Relaxed structures: Pd8Au3

In Pd8Au3, one Au atom in 9 (next to 12 Pd) was replaced by Li, Ag or Pt. All runs used one cell of 33 atoms, in which the atoms and the lattice relaxed.

Pd8Au3 (C2/m), relaxed in PBEsol:
{"group": "C2/m", "cell": {"a": 8.803, "b": 3.919, "c": 10.043, "beta": 105.31}, "sites": [["Au", "2a", 0, 0, 0], ["Au", "4i", 0.0915, 0, 0.6377], ["Pd", "4i", 0.045, 0.5, 0.8185], ["Pd", "4i", 0.1374, 0.5, 0.4537], ["Pd", "4i", 0.1821, 0, 0.2717], ["Pd", "4i", 0.2276, 0.5, 0.0905]]}

Pd8Au3 (C2/m), relaxed in HSE06 (doubtful: the cells may differ in a second way, such as a distortion that only some of them made, so their differences needn't come from the stated change):
{"group": "C2/m", "cell": {"a": 9.1, "b": 3.871, "c": 10.065, "beta": 103.74}, "sites": [["Au", "2a", 0, 0, 0], ["Au", "4i", 0.0916, 0, 0.6362], ["Pd", "4i", 0.0465, 0.5, 0.8192], ["Pd", "4i", 0.1378, 0.5, 0.4513], ["Pd", "4i", 0.1809, 0, 0.2706], ["Pd", "4i", 0.2284, 0.5, 0.0919]]}

Li substituting for Au (next to 12 Pd) in Pd8Au3 (C2/m), 1 in 9, relaxed in r2SCAN:
{"group": "C2/m", "cell": {"a": 8.88, "b": 11.804, "c": 10.083, "beta": 104.99}, "sites": [["Au", "4g", 0, 0.3336, 0], ["Au", "4i", 0.0898, 0, 0.6388], ["Au", "8j", 0.0909, 0.3338, 0.6388], ["Li", "2a", 0, 0, 0], ["Pd", "4i", 0.045, 0.5, 0.8198], ["Pd", "4i", 0.1387, 0.5, 0.4534], ["Pd", "4i", 0.1805, 0, 0.2661], ["Pd", "4i", 0.2331, 0.5, 0.0889], ["Pd", "8j", 0.0426, 0.1644, 0.8218], ["Pd", "8j", 0.1374, 0.1667, 0.4527], ["Pd", "8j", 0.1841, 0.3334, 0.2699], ["Pd", "8j", 0.2254, 0.1651, 0.0885]]}

Li substituting for Au (next to 12 Pd) in Pd8Au3 (C2/m), 1 in 9, relaxed in PBEsol:
{"group": "C2/m", "cell": {"a": 8.784, "b": 11.715, "c": 10.009, "beta": 105.19}, "sites": [["Au", "4g", 0, 0.3335, 0], ["Au", "4i", 0.0901, 0, 0.6388], ["Au", "8j", 0.091, 0.3337, 0.6387], ["Li", "2a", 0, 0, 0], ["Pd", "4i", 0.0451, 0.5, 0.8196], ["Pd", "4i", 0.1384, 0.5, 0.4535], ["Pd", "4i", 0.1807, 0, 0.2669], ["Pd", "4i", 0.2324, 0.5, 0.0889], ["Pd", "8j", 0.0428, 0.1645, 0.8215], ["Pd", "8j", 0.1374, 0.1666, 0.4529], ["Pd", "8j", 0.1838, 0.3334, 0.2703], ["Pd", "8j", 0.2256, 0.1652, 0.0887]]}

Li substituting for Au (next to 12 Pd) in Pd8Au3 (C2/m), 1 in 9, relaxed in HSE06 (doubtful: the cells may differ in a second way, such as a distortion that only some of them made, so their differences needn't come from the stated change):
{"group": "C2/m", "cell": {"a": 8.936, "b": 11.927, "c": 9.89, "beta": 103.8}, "sites": [["Au", "4g", 0, 0.3344, 0], ["Au", "4i", 0.0885, 0, 0.638], ["Au", "8j", 0.0899, 0.3343, 0.6389], ["Li", "2a", 0, 0, 0], ["Pd", "4i", 0.0438, 0.5, 0.8196], ["Pd", "4i", 0.1393, 0.5, 0.4533], ["Pd", "4i", 0.1819, 0, 0.2659], ["Pd", "4i", 0.2328, 0.5, 0.0884], ["Pd", "8j", 0.042, 0.1652, 0.8217], ["Pd", "8j", 0.1368, 0.167, 0.451], ["Pd", "8j", 0.1876, 0.3342, 0.2694], ["Pd", "8j", 0.2227, 0.1641, 0.087]]}

Ag substituting for Au (next to 12 Pd) in Pd8Au3 (C2/m), 1 in 9, relaxed in r2SCAN:
{"group": "C2/m", "cell": {"a": 8.901, "b": 11.834, "c": 10.123, "beta": 105.11}, "sites": [["Ag", "2a", 0, 0, 0], ["Au", "4g", 0, 0.3331, 0], ["Au", "4i", 0.091, 0, 0.6382], ["Au", "8j", 0.0914, 0.3336, 0.6377], ["Pd", "4i", 0.0457, 0.5, 0.8192], ["Pd", "4i", 0.1376, 0.5, 0.4529], ["Pd", "4i", 0.1821, 0, 0.271], ["Pd", "4i", 0.2282, 0.5, 0.0905], ["Pd", "8j", 0.0443, 0.1664, 0.8187], ["Pd", "8j", 0.1375, 0.1667, 0.4536], ["Pd", "8j", 0.1824, 0.3334, 0.271], ["Pd", "8j", 0.2277, 0.1666, 0.0903]]}

Ag substituting for Au (next to 12 Pd) in Pd8Au3 (C2/m), 1 in 9, relaxed in PBEsol:
{"group": "C2/m", "cell": {"a": 8.804, "b": 11.749, "c": 10.041, "beta": 105.29}, "sites": [["Ag", "2a", 0, 0, 0], ["Au", "4g", 0, 0.3331, 0], ["Au", "4i", 0.0911, 0, 0.6381], ["Au", "8j", 0.0914, 0.3335, 0.6378], ["Pd", "4i", 0.0456, 0.5, 0.819], ["Pd", "4i", 0.1375, 0.5, 0.4532], ["Pd", "4i", 0.1822, 0, 0.2713], ["Pd", "4i", 0.228, 0.5, 0.0904], ["Pd", "8j", 0.0443, 0.1664, 0.8187], ["Pd", "8j", 0.1374, 0.1666, 0.4537], ["Pd", "8j", 0.1824, 0.3333, 0.2713], ["Pd", "8j", 0.2276, 0.1666, 0.0903]]}

Ag substituting for Au (next to 12 Pd) in Pd8Au3 (C2/m), 1 in 9, relaxed in HSE06 (doubtful: the cells may differ in a second way, such as a distortion that only some of them made, so their differences needn't come from the stated change):
{"group": "C2/m", "cell": {"a": 9.098, "b": 11.669, "c": 10.012, "beta": 103.5}, "sites": [["Ag", "2a", 0, 0, 0], ["Au", "4g", 0, 0.3329, 0], ["Au", "4i", 0.0904, 0, 0.6367], ["Au", "8j", 0.0911, 0.3338, 0.6363], ["Pd", "4i", 0.0467, 0.5, 0.8197], ["Pd", "4i", 0.1381, 0.5, 0.4507], ["Pd", "4i", 0.182, 0, 0.2705], ["Pd", "4i", 0.2282, 0.5, 0.0916], ["Pd", "8j", 0.0453, 0.1669, 0.8186], ["Pd", "8j", 0.1377, 0.1669, 0.4511], ["Pd", "8j", 0.1825, 0.3336, 0.2701], ["Pd", "8j", 0.2278, 0.1665, 0.0908]]}

Pt substituting for Au (next to 12 Pd) in Pd8Au3 (C2/m), 1 in 9, relaxed in r2SCAN:
{"group": "C2/m", "cell": {"a": 8.867, "b": 11.85, "c": 10.118, "beta": 105.28}, "sites": [["Au", "4g", 0, 0.3338, 0], ["Au", "4i", 0.092, 0, 0.6375], ["Au", "8j", 0.0918, 0.333, 0.6384], ["Pd", "4i", 0.044, 0.5, 0.8186], ["Pd", "4i", 0.1378, 0.5, 0.455], ["Pd", "4i", 0.18, 0, 0.2689], ["Pd", "4i", 0.2296, 0.5, 0.0899], ["Pd", "8j", 0.0459, 0.166, 0.8203], ["Pd", "8j", 0.1371, 0.1666, 0.453], ["Pd", "8j", 0.1818, 0.3333, 0.2719], ["Pd", "8j", 0.2258, 0.1656, 0.09], ["Pt", "2a", 0, 0, 0]]}

Pt substituting for Au (next to 12 Pd) in Pd8Au3 (C2/m), 1 in 9, relaxed in PBEsol:
{"group": "C2/m", "cell": {"a": 8.784, "b": 11.756, "c": 10.028, "beta": 105.35}, "sites": [["Au", "4g", 0, 0.3338, 0], ["Au", "4i", 0.0918, 0, 0.6375], ["Au", "8j", 0.0915, 0.3331, 0.6384], ["Pd", "4i", 0.0439, 0.5, 0.8185], ["Pd", "4i", 0.1377, 0.5, 0.455], ["Pd", "4i", 0.1805, 0, 0.2694], ["Pd", "4i", 0.2295, 0.5, 0.0899], ["Pd", "8j", 0.0456, 0.166, 0.8201], ["Pd", "8j", 0.1372, 0.1666, 0.4531], ["Pd", "8j", 0.1821, 0.3333, 0.2719], ["Pd", "8j", 0.2259, 0.1657, 0.0899], ["Pt", "2a", 0, 0, 0]]}

Pt substituting for Au (next to 12 Pd) in Pd8Au3 (C2/m), 1 in 9, relaxed in HSE06 (doubtful: the cells may differ in a second way, such as a distortion that only some of them made, so their differences needn't come from the stated change):
{"group": "C2/m", "cell": {"a": 9.045, "b": 11.52, "c": 10.188, "beta": 104.57}, "sites": [["Au", "4g", 0, 0.3332, 0], ["Au", "4i", 0.0944, 0, 0.6357], ["Au", "8j", 0.0942, 0.3329, 0.6369], ["Pd", "4i", 0.0512, 0.5, 0.82], ["Pd", "4i", 0.1363, 0.5, 0.452], ["Pd", "4i", 0.1756, 0, 0.2718], ["Pd", "4i", 0.2267, 0.5, 0.0936], ["Pd", "8j", 0.0515, 0.1663, 0.8208], ["Pd", "8j", 0.1365, 0.1668, 0.4512], ["Pd", "8j", 0.1765, 0.3333, 0.2713], ["Pd", "8j", 0.2223, 0.1633, 0.0906], ["Pt", "2a", 0, 0, 0]]}
